Cubic CsRbIn2Cl6 from first principles

This crystal was modelled from CsTlCl3 (Fm-3m) by replacing 50% of the Cs by Rb in an ordered pattern, then replacing Tl by In.

We optimised the atoms and lattice with plane-wave r2SCAN in VASP, keeping the symmetry. We then ran the hybrid HSE06@PBE (GPAW) on the result. For comparison we relaxed it with PBEsol (ABINIT) and the machine-learned potential PET-OMat-S.

Computing times, on virtual CPUs of a shared Intel Xeon server
Method | k-points | One run
r2SCAN (VASP) | 4×4×4 | not given
r2SCAN (GPAW) | 4×4×4 | 4.1 min on 8 CPUs
PBEsol (ABINIT) | 4×4×4 | not given
LAK (VASP) | 4×4×4 | not given
HSE06@PBE (GPAW) | 3×3×3 | 94 s on 4 CPUs
PET-OMat-S | n/a | under 1 s on 1 CPU
One run is the wall time to compute the 10-atom cell from scratch, at fixed geometry with those k-points, plus any analysis of its bands, orbitals and charges, which differs between methods.

A machine-learned potential finds that this structure, once disturbed, distorts and gains at least 11 meV per atom.

The crystal is cubic (F-43m). Its primitive cell in extended XYZ format, in Å:
10
Lattice="3.8776 5.4838 -3.8776 3.8776 5.4838 3.8776 7.7553 0 0" pbc="T T T"
Cl 5.669 5.484 -2.086
Cl 7.755 2.533 0
Cl 9.842 5.484 2.086
Cl 5.669 5.484 2.086
Cl 9.842 5.484 -2.086
Cl 7.755 8.434 0
Rb 11.633 8.226 0
Cs 3.878 2.742 0
In 7.755 5.484 0
In 0 0 0

In has 6 Cl at 2.53 to 2.95 Å.

Property | Method and value
Band gap (eV) | r2SCAN gives 1.73, HSE06@PBE gives 2.11, PBEsol gives 1.14
Formation energy (eV/atom) | r2SCAN gives −1.681, PBEsol gives −1.487, PET-OMat-S gives −1.615
Volume per atom (Å³) | r2SCAN gives 32.98, PBEsol gives 32.01, PET-OMat-S gives 34.42
Harmonic-mean electron mass (m_e) | r2SCAN gives 0.330
Harmonic-mean hole mass (m_e) | r2SCAN gives 0.73

In r2SCAN the gap is indirect; the valence edge is mainly In s and Cl p; the conduction edge is mainly In s and Cl p.

At 0 K, PET-OMat-S finds it unstable, with imaginary vibration at the zone centre (down to 41i cm⁻¹).